Monoclinic Nb3MoS5Se3 from first principles

This crystal was derived from W3MoS5Se3 (Cm; itself made from WS2 by substitution) by replacing W by Nb.

PBE+D3(BJ): plane-wave DFT (VASP), gave the structure

Computing times, on virtual CPUs of a shared server
Method | k-points | One run
PBE+D3(BJ) (VASP) | 9×5×9 | 3.4 min on 8 CPUs
r2SCAN (VASP) | 9×5×9 | 5.2 min on 12 CPUs
One run is the wall time to compute the 12-atom cell from scratch, at fixed geometry with those k-points, plus any analysis of its bands, orbitals and charges, which differs between methods.

The density of states is a broadened average over interpolated bands, and can be 20% or more from the value at the Fermi level itself. The orbitals' densities at the program's own Fermi level add up to more than the PBE+D3(BJ) density of states. Two such values in three are over 10% too low, and some by half. The formation energy's elemental references include the S8 molecule.

Method | Formation energy (eV/atom) | Volume per atom (Å³) | Density of states within 0.4 eV of E_F (states/eV per atom)
PBE+D3(BJ) | −0.990 | 19.27 | 0.59

It has no band gap in PBE+D3(BJ). The tight-binding model GFN1-xTB disagrees on the volume per atom, giving 17.41 Å³.

The crystal is monoclinic (Cm). Its primitive cell in fractional coordinates:
a, b, c = 3.313, 5.741, 12.555 Å; α, β, γ = 102.24°, 97.58°, 90°
S 0.5566 0.8999 0.1132
S 0.9411 0.5907 0.8821
S 0.3164 0.985 0.6328
S 0.0564 0.3987 0.1128
S 0.4415 0.106 0.883
Se 0.8088 0.4702 0.6176
Se 0.6913 0.0258 0.3827
Se 0.1911 0.5268 0.3822
Mo 0.8786 0.204 0.7572
Nb 0.6193 0.2923 0.2386
Nb 0.1192 0.7927 0.2384
Nb 0.3797 0.7078 0.7594